Computed properties of TaW2S4Te2 (Cm)

TaW2S4Te2 was built from TaW2S4Se2 (Cm; itself made from WS2 by substitution) by replacing Se by Te.

How was it computed?
r2SCAN+D3(BJ): meta-GGA DFT (VASP), gave the structure
rev-vdW-DF2: plane-wave DFT (VASP), relaxed for itself

Computing times, on virtual CPUs of a shared Intel Xeon server
Method | k-points | One run
r2SCAN+D3(BJ) (VASP) | 10×10×10 | not given
r2SCAN+D3(BJ) (GPAW) | 10×10×10 | 31 min on 8 CPUs
rev-vdW-DF2 (VASP) | 10×10×10 | not given
r2SCAN-L (VASP) | 10×10×10 | not given
One run is the wall time to compute the 9-atom cell from scratch, at fixed geometry with those k-points, plus any analysis of its bands, orbitals and charges, which differs between methods.

The formation energy's elemental references include the S8 molecule. The density of states is a broadened average over interpolated bands, and can be 20% or more from the value at the Fermi level itself.

What does the calculation predict?
Formation energy (eV/atom): r2SCAN+D3(BJ) gives −0.740, rev-vdW-DF2 gives −0.707
Volume per atom (Å³): r2SCAN+D3(BJ) gives 21.00, rev-vdW-DF2 gives 20.95
Density of states within 0.4 eV of E_F (states/eV per atom): r2SCAN+D3(BJ) gives 0.33, rev-vdW-DF2 gives 0.39

It has no band gap in r2SCAN+D3(BJ), and the states at the Fermi level are mainly W d and Ta d.

Where are the atoms?
data_TaW2S4Te2
_symmetry_space_group_name_H-M 'Cm'
_symmetry_Int_Tables_number 8
_cell_length_a 13.139
_cell_length_b 3.348
_cell_length_c 10.17
_cell_angle_alpha 90
_cell_angle_beta 122.36
_cell_angle_gamma 90
loop_
_atom_site_label
_atom_site_fract_x
_atom_site_fract_y
_atom_site_fract_z
S1 0.2287 0 0.2008
S2 0.0163 0 0.2435
S3 0.8827 0 0.5275
S4 0.5534 0 0.8687
Te1 0.6428 0 0.5701
Te2 0.3264 0 0.9271
Ta1 0.3382 0 0.6615
W1 0.6712 0 0.3232
W2 0.0152 0 0.0089